Relaxed structures: Rh4Co5

Films of Rh4Co5 were cut with (100) or (110) faces. Each has the bulk's composition, and bare surfaces. Indices refer to the conventional cell of the ordered crystal (I4/mmm). On the cubic axes of the simpler crystal in which Co and Rh aren't told apart, (100) is of the type {110} and (110) is of the type {100}. The in-plane lattice was held at the bulk's, and all atoms relaxed.

The (100) surface of Rh4Co5 (I4/mmm), 7.7 Å film, spin-polarized, relaxed in PBEsol:
18
Lattice="7.6536 0 0 0 3.6618 0 0 0 19.5229" pbc="T T F"
Rh 0 0 6.54
Co 2.651 0 6.801
Co 5.002 0 6.801
Rh 1.339 1.831 7.77
Co 3.827 1.831 7.832
Rh 6.315 1.831 7.77
Co 2.577 0 9.138
Co 5.077 0 9.138
Rh 0 0 9.168
Co 1.25 1.831 10.385
Rh 3.827 1.831 10.355
Co 6.403 1.831 10.385
Co 0 0 11.691
Rh 2.488 0 11.753
Rh 5.165 0 11.753
Co 1.175 1.831 12.722
Co 6.478 1.831 12.722
Rh 3.827 1.831 12.983

The (110) surface of Rh4Co5 (I4/mmm), 10.8 Å film, spin-polarized, relaxed in PBEsol:
18
Lattice="3.6618 0 0 -1.8309 5.4119 0 0 0 21.9274" pbc="T T F"
Rh 1.831 1.716 6.486
Rh 0 3.696 6.486
Co 0 0 6.637
Co 0 1.795 8.209
Co 1.831 3.617 8.209
Co 1.831 0 8.262
Co 0 0 10.041
Rh 1.831 1.749 10.022
Rh 0 3.663 10.022
Co 1.831 0 11.886
Rh 0 1.749 11.905
Rh 1.831 3.663 11.905
Co 0 0 13.666
Co 1.831 1.795 13.719
Co 0 3.617 13.719
Co 1.831 0 15.29
Rh 0 1.716 15.441
Rh 1.831 3.696 15.441
